Relaxed structures: Hf4ZrC2N3

Films of Hf4ZrC2N3 with (110) faces were cut to different thicknesses. Each has the bulk's composition, and bare surfaces. The in-plane lattice was held at the bulk's, and all atoms relaxed.

Hf4ZrC2N3 (I4mm), relaxed in PBEsol:
{"group": "I4mm", "cell": {"a": 3.222, "c": 22.82}, "sites": [["C", "2a", 0, 0, 0.1014], ["C", "2a", 0, 0, 0.4978], ["Hf", "2a", 0, 0, 0], ["Hf", "2a", 0, 0, 0.1994], ["Hf", "2a", 0, 0, 0.4006], ["Hf", "2a", 0, 0, 0.8001], ["N", "2a", 0, 0, 0.3], ["N", "2a", 0, 0, 0.7025], ["N", "2a", 0, 0, 0.8983], ["Zr", "2a", 0, 0, 0.5997]]}

The (110) surface of Hf4ZrC2N3 (I4mm), 4.6 Å film, relaxed in r2SCAN:
20
Lattice="11.7085 -0.0002 0 -0.8982 4.4975 0 0 0 15.2786" pbc="T T F"
C 0.056 0.011 6.428
C 8.975 1.792 6.401
N 6.22 3.581 6.55
Zr 8.575 4.051 6.534
Hf 2.207 0.441 6.562
N 4.502 0.899 6.585
Hf 6.803 1.359 6.565
Hf 11.239 2.244 6.563
N 1.869 2.712 6.556
Hf 4.055 3.148 6.56
N 2.318 0.463 8.723
Hf 4.504 0.899 8.718
N 6.669 1.332 8.729
Zr 9.024 1.802 8.744
Hf 1.758 2.69 8.717
N 4.053 3.148 8.693
Hf 6.354 3.607 8.713
Hf 10.79 4.493 8.715
C -0.393 2.26 8.851
C 8.526 4.041 8.878

The (110) surface of Hf4ZrC2N3 (I4mm), 4.6 Å film, relaxed in PBEsol:
20
Lattice="11.635 0.0002 0 -0.8924 4.4686 0 0 0 15.2786" pbc="T T F"
C 8.925 1.782 6.449
C 0.045 0.009 6.454
N 4.475 0.894 6.55
N 1.838 2.691 6.52
N 6.202 3.562 6.519
Zr 8.505 4.022 6.54
Hf 2.216 0.443 6.579
Hf 6.734 1.345 6.583
Hf -0.444 2.235 6.57
Hf 4.027 3.128 6.575
Hf 0.002 0 8.709
Hf 4.474 0.893 8.704
Zr 8.951 1.788 8.738
Hf 1.77 2.677 8.699
N 4.029 3.128 8.729
Hf 6.287 3.579 8.696
N 2.284 0.456 8.759
N 6.648 1.328 8.76
C -0.401 2.243 8.824
C 8.479 4.017 8.83

The (110) surface of Hf4ZrC2N3 (I4mm), 6.8 Å film, relaxed in r2SCAN:
30
Lattice="11.7085 -0.0002 0 -0.8982 4.4975 0 0 0 17.5572" pbc="T T F"
C 0.065 0.013 6.418
C 8.962 1.79 6.378
N 4.507 0.9 6.472
N 1.874 2.713 6.499
N 6.203 3.577 6.506
Zr 8.568 4.05 6.526
Hf 2.228 0.445 6.63
Hf 6.776 1.353 6.624
Hf -0.444 2.25 6.564
Hf 4.051 3.148 6.657
N 2.257 0.451 8.779
Hf 4.498 0.898 8.779
N 6.727 1.344 8.779
Zr 9.028 1.803 8.779
C -0.419 2.255 8.779
Hf 1.768 2.691 8.779
N 4.058 3.149 8.779
Hf 6.355 3.608 8.779
C 8.548 4.046 8.779
Hf 10.784 4.492 8.779
Hf 2.228 0.445 10.927
Hf 6.776 1.353 10.933
Hf 4.051 3.148 10.9
Hf -0.444 2.25 10.994
Zr 8.568 4.05 11.031
C 0.065 0.013 11.139
N 4.507 0.9 11.086
N 1.874 2.713 11.059
N 6.203 3.577 11.051
C 8.962 1.79 11.179

The (110) surface of Hf4ZrC2N3 (I4mm), 6.8 Å film, relaxed in PBEsol:
30
Lattice="11.635 0.0002 0 -0.8924 4.4686 0 0 0 17.5572" pbc="T T F"
C 0.054 0.011 6.438
C 8.915 1.78 6.406
N 4.478 0.894 6.476
N 1.851 2.693 6.5
N 6.181 3.558 6.505
Zr 8.505 4.022 6.544
Hf 2.224 0.444 6.643
Hf 6.723 1.343 6.639
Hf -0.435 2.237 6.577
Hf 4.027 3.128 6.666
N 2.24 0.447 8.779
Hf 4.471 0.893 8.779
N 6.692 1.336 8.779
Zr 8.968 1.791 8.779
C -0.419 2.24 8.779
Hf 1.767 2.676 8.779
N 4.032 3.129 8.779
Hf 6.302 3.582 8.779
C 8.495 4.02 8.779
Hf 10.72 4.464 8.779
Hf 2.224 0.444 10.914
Hf 6.723 1.343 10.918
Hf 4.027 3.128 10.891
Hf -0.435 2.237 10.98
Zr 8.505 4.022 11.013
C 0.054 0.011 11.119
N 4.478 0.894 11.081
N 1.851 2.693 11.057
N 6.181 3.558 11.052
C 8.915 1.78 11.151

The (110) surface of Hf4ZrC2N3 (I4mm), 9.1 Å film, relaxed in r2SCAN:
40
Lattice="11.7085 -0.0002 0 -0.8982 4.4975 0 0 0 19.8358" pbc="T T F"
C 0.069 0.014 6.402
C 8.958 1.789 6.366
N 4.502 0.899 6.53
Hf -0.438 2.251 6.546
N 1.874 2.713 6.528
N 6.206 3.578 6.524
Zr 8.566 4.049 6.5
Hf 2.221 0.443 6.613
Hf 6.781 1.354 6.603
Hf 4.051 3.147 6.639
N 2.265 0.452 8.694
N 6.722 1.342 8.686
C -0.411 2.256 8.715
N 4.057 3.149 8.691
C 8.542 4.044 8.692
Zr 9.031 1.803 8.796
Hf 1.776 2.693 8.849
Hf 6.342 3.605 8.84
Hf 10.781 4.491 8.8
Hf 4.501 0.899 8.87
Hf 2.225 0.444 10.987
Hf 6.791 1.356 10.996
Hf 11.23 2.243 11.036
Hf 4.052 3.148 10.966
Zr 8.582 4.052 11.04
C 0.038 0.008 11.121
N 4.506 0.9 11.144
C 8.991 1.796 11.144
N 1.815 2.701 11.142
N 6.273 3.591 11.15
Hf 4.5 0.899 13.197
Hf 1.771 2.692 13.223
Hf 6.332 3.603 13.233
Hf 0.011 0.002 13.29
N 2.323 0.464 13.307
N 6.655 1.329 13.312
Zr 9.015 1.8 13.335
N 4.053 3.148 13.305
C -0.38 2.262 13.434
C 8.509 4.038 13.47

The (110) surface of Hf4ZrC2N3 (I4mm), 9.1 Å film, relaxed in PBEsol:
40
Lattice="11.635 0.0002 0 -0.8924 4.4686 0 0 0 19.8358" pbc="T T F"
C 0.058 0.012 6.426
C 8.911 1.78 6.396
N 4.474 0.894 6.538
N 1.852 2.693 6.538
N 6.182 3.558 6.535
Zr 8.504 4.022 6.526
Hf 2.216 0.443 6.639
Hf 6.73 1.344 6.632
Hf -0.431 2.237 6.567
Hf 4.026 3.127 6.664
N 2.246 0.449 8.722
N 6.687 1.336 8.717
C -0.414 2.241 8.732
N 4.031 3.129 8.721
C 8.491 4.019 8.711
Zr 8.971 1.792 8.797
Hf 1.767 2.676 8.849
Hf 6.298 3.581 8.842
Hf 10.718 4.464 8.801
Hf 4.474 0.893 8.862
Hf 2.213 0.442 10.986
Hf 6.744 1.347 10.994
Hf 11.164 2.229 11.034
Hf 4.028 3.128 10.974
Zr 8.525 4.026 11.039
C 0.032 0.006 11.104
N 4.478 0.894 11.114
C 8.937 1.785 11.125
N 1.8 2.683 11.113
N 6.241 3.57 11.119
Hf 4.472 0.893 13.172
Hf 1.77 2.677 13.196
Hf 6.284 3.578 13.204
Hf 0.015 0.003 13.269
N 2.298 0.459 13.298
N 6.628 1.324 13.301
Zr 8.951 1.788 13.31
N 4.028 3.128 13.298
C -0.388 2.246 13.41
C 8.464 4.014 13.44
